Computed properties of Co3CuPtNi3 (Fmmm)

This crystal was derived from Co3Pt2Ni3 (Pmmm; itself made from Ni3Fe by substitution) by replacing 50% of the Pt by Pd in an ordered pattern, then replacing Pd by Cu.

r2SCAN: meta-GGA DFT (VASP), gave the structure
PBEsol: plane-wave DFT (VASP), relaxed for itself
MACE-MPA-0: machine-learned potential, relaxed for itself

Computing times, on virtual CPUs of a shared Intel Xeon server
Method | k-points | One run
r2SCAN (VASP) | 6×6×6 | not given
PBEsol (VASP) | 6×6×6 | not given
MACE-MPA-0 | n/a | under 1 s on 1 CPU
PBEsol+DMFT (w2dynamics) | 8×8×8 | 29 min on 16 CPUs
One run is the wall time to compute the 16-atom cell from scratch, at fixed geometry with those k-points, plus any analysis of its bands, orbitals and charges, which differs between methods. DMFT's k-points and times are for primitive cells, which can have fewer atoms, and one run covers its bands and all the iterations of its loop.

r2SCAN tends to overstate a metal's moments. The spins were started parallel, and another order may lie lower.

The crystal is orthorhombic (Fmmm). Its primitive cell in fractional coordinates:
a, b, c = 5.189, 5.189, 7.782 Å; α, β, γ = 109.35°, 109.35°, 90.36°
Co 0.6225 0.1225 0.2451
Co 0.1225 0.6225 0.2451
Co 0.75 0.25 0
Co 0.25 0.75 0
Co 0.8775 0.3775 0.7549
Co 0.3775 0.8775 0.7549
Ni 0.25 0.25 0
Ni 0.75 0.75 0
Ni 0.5091 0.9909 0.5
Ni 0.9909 0.5091 0.5
Ni 0.9927 0.9927 0.5
Ni 0.5073 0.5073 0.5
Cu 0.6245 0.6245 0.249
Cu 0.8755 0.8755 0.751
Pt 0.1262 0.1262 0.2524
Pt 0.3738 0.3738 0.7476

Method | Formation energy (eV/atom) | Spin moment per atom (μB) | Volume per atom (Å³) | Bulk modulus (GPa)
r2SCAN | −0.010 | 1.01 | 11.56 | n/a
PBEsol | 0.024 | 0.92 | 11.20 | n/a
MACE-MPA-0 | 0.020 | n/a | 11.82 | 198

It has no band gap in r2SCAN, and the states at the Fermi level are mainly Co d and Ni d. Dynamical mean-field theory (PBEsol+DMFT in w2dynamics; U = 7.3 eV and J = 0.88 eV on Co d; U = 8.5 eV and J = 0.93 eV on Ni d) describes the paramagnet at 600 K. Such results depend on U and J. The paramagnet is a metal whose quasiparticles are damped, so its mass enhancement is rough. It has a mass enhancement of 3.4 and unscreened d moments of up to 1.4 μB.

At 0 K, MACE-MPA-0 finds no imaginary vibration in a supercell of 64 atoms.